AuGaSi (F-43m)

This crystal was built from AgGaSi (F-43m; itself made from Mg2Si by substitution) by replacing Ag by Au.

We optimised the atoms and lattice with plane-wave PBE in GPAW, keeping the symmetry. For comparison we relaxed it with the machine-learned potential PET-OMat-S, r2SCAN (VASP) and RPBE (VASP).

Computing times, on virtual CPUs of a shared server
Method | k-points | One run
PBE (GPAW) | 11×11×11 | 58 s on 2 CPUs
RPBE (VASP) | 11×11×11 | not given
r2SCAN (VASP) | 11×11×11 | not given
PET-OMat-S | n/a | under 1 s on 1 CPU
One run is the wall time to compute the 3-atom cell from scratch, at fixed geometry with those k-points, plus any analysis of its bands, orbitals and charges, which differs between methods.

A machine-learned potential finds that this structure, once disturbed, distorts and gains at least 126 meV per atom. The density of states is a broadened average over interpolated bands, and can be 20% or more from the value at the Fermi level itself. The Fermi velocity is from interpolated bands, which at times puts it 10 to 20% too low.

The crystal is cubic, F-43m (No. 216), with a = 6.119 Å. Its sites are Si 4a (0, 0, 0); Ga 4c (1/4, 1/4, 1/4); Au 4d (1/4, 1/4, 3/4).

Property | PBE | PET-OMat-S | r2SCAN | RPBE
Formation energy (eV/atom) | 0.064 | 0.072 | n/a | 0.068
Volume per atom (Å³) | 19.09 | 18.88 | 18.19 | 19.41
Density of states at E_F (states/eV per atom) | 0.36 | n/a | 0.33 | 0.36
Highest phonon at Γ (cm⁻¹) | 197 | 181 | n/a | 179
Mean Fermi velocity (10⁵ m/s) | 10.2 | n/a | 10.9 | 10.0

It has no band gap in PBE.

At 0 K, PBE finds it unstable against strain. In PBE it is unstable against its elements.